Crystal record: Ni6InPb (Pmm2)

The starting structure is that of Au12In3Sn (Pmm2), with Au replaced by Ni, Sn replaced by In, and the In on one of its sites replaced by Pb.

Method
VASP relaxed the atoms and the lattice in PBE, with PBE PAW potentials (Ni_pv, In_d, Pb_d), a 520 eV cutoff, Gaussian smearing of 0.1 eV and 6×3×6 k-points along the computed cell's own vectors. The spins are collinear and spin–orbit coupling is left out, so no moment has an orbital part. An atom's moment is the part within a sphere round it, so the atoms' moments needn't add up to the cell's.

Computing times, on virtual CPUs of a shared server
Method | k-points | Work | Runs | Total CPU time
PBE (VASP) | 6×3×6 | 1 cell of 16 atoms, relaxed | 5 | 5.2 h
A total includes any relaxation, mostly from another method's geometry, and further runs for band edges, spin states, other properties or references, whose cells and meshes can differ.

The PBE formation energy is against the pure elements, each relaxed by the same method, and has no fitted corrections. In a test on known compounds, such values lay typically 0.05 eV per atom from measured enthalpies, and over 0.18 in one case of ten.

Structure
The crystal is orthorhombic (Pmm2). Its 16-atom cell in extended XYZ format, in Å:
16
Lattice="4.2735 0 0 0 10.7624 0 0 0 4.6417" pbc="T T T"
Ni 0 0 3.268
Ni 0 5.381 3.268
Ni 2.137 8.072 1.336
Ni 2.137 2.691 1.336
Ni 2.137 6.674 3.913
Ni 2.137 1.293 3.913
Ni 2.137 9.469 3.913
Ni 2.137 4.088 3.913
Ni 0 6.728 0.744
Ni 0 1.347 0.744
Ni 0 9.415 0.744
Ni 0 4.034 0.744
In 2.137 5.381 1.591
In 2.137 0 1.591
Pb 0 8.072 3.057
Pb 0 2.691 3.057

Spin moments in μB, in the same order of atoms:
PBE: 0.00 0.00 0.00 0.00 0.00 0.00 0.00 0.00 0.00 0.00 0.00 0.00 0.00 0.00 0.00 0.00

Results
Net spin moment of the 16-atom cell: PBE gives 0.00 μB
Formation energy: PBE gives 0.045 eV/atom
Volume: PBE gives 13.34 Å³ per atom

In PBE the state given has no atom with a moment of 0.1 μB or more, and no gap or one of under 0.1 eV. Its spins started with sizes of 1.5 μB on Ni. The crystal was first relaxed from a start with parallel spins, and two other patterns of signs were then tried at that geometry. Both ended with much the same moments as the first. An order that wasn't tried may lie lower. The relaxation kept the symmetry of the atoms and their starting spins. Any distortions of under 0.02 Å were then averaged out.

As the formation energy is positive, the crystal is unstable against its elements in this method.